Crystal record: WSn3S3Se5 (Pm)

This crystal was built from VSn3S3Se5 (Pm; itself made from SnSe2 by substitution) by replacing V by W.

Method
The geometry is from rev-vdW-DF2 (VASP, 500 eV cutoff) under symmetry constraints. Single-point runs followed with TASK (VASP). Values from r2SCAN+rVV10 (VASP) follow a separate relaxation.

Computing times, on virtual CPUs of a shared Intel Xeon server
Method | k-points | One run
rev-vdW-DF2 (VASP) | 6×9×3 | 2.1 min on 8 CPUs
r2SCAN+rVV10 (VASP) | 6×9×3 | 2.6 min on 16 CPUs
TASK (VASP) | 6×9×3 | 12 min on 8 CPUs
HSE06 (VASP) | 3×5×2 | 16 min on 16 CPUs
One run is the wall time to compute the 12-atom cell from scratch, at fixed geometry with those k-points, plus any analysis of its bands, orbitals and charges, which differs between methods.

A machine-learned potential finds that this structure, once disturbed, distorts and gains at least 11 meV per atom. The formation energy's elemental references include the S8 molecule. TASK is a meta-GGA for band gaps, whose exchange depends strongly on the kinetic energy density, with LDA correlation. The density of states is a broadened average over interpolated bands, and can be 20% or more from the value at the Fermi level itself. A review of the runs doubts the density of states from r2SCAN+rVV10 (VASP), as the average over energy may be far from the value at the Fermi level itself, and can even change the other way.

Structure
The crystal is monoclinic (Pm). Its primitive cell in fractional coordinates:
a, b, c = 5.986, 3.689, 13.376 Å; α, β, γ = 90°, 92.14°, 90°
S 0.2346 0.5 0.9021
S 0.253 0 0.672
S 0.7858 0.5 0.6018
W 0.0585 0.5 0.7503
Se 0.776 0 0.809
Se 0.2656 0.5 0.423
Se 0.7175 0 0.3361
Se 0.253 0 0.1682
Se 0.7062 0.5 0.0822
Sn 0.9695 0 0.999
Sn 0.9913 0 0.503
Sn 0.9891 0.5 0.2531

Properties
Formation energy (eV/atom): rev-vdW-DF2 gives −0.378, r2SCAN+rVV10 gives −0.439
Volume per atom (Å³): rev-vdW-DF2 gives 24.60, r2SCAN+rVV10 gives 24.75
Density of states within 0.4 eV of E_F (states/eV per atom): rev-vdW-DF2 gives 0.31, r2SCAN+rVV10 gives 0.25, TASK gives 0.23

It has no band gap in rev-vdW-DF2, and the states at the Fermi level are mainly W d and Se p.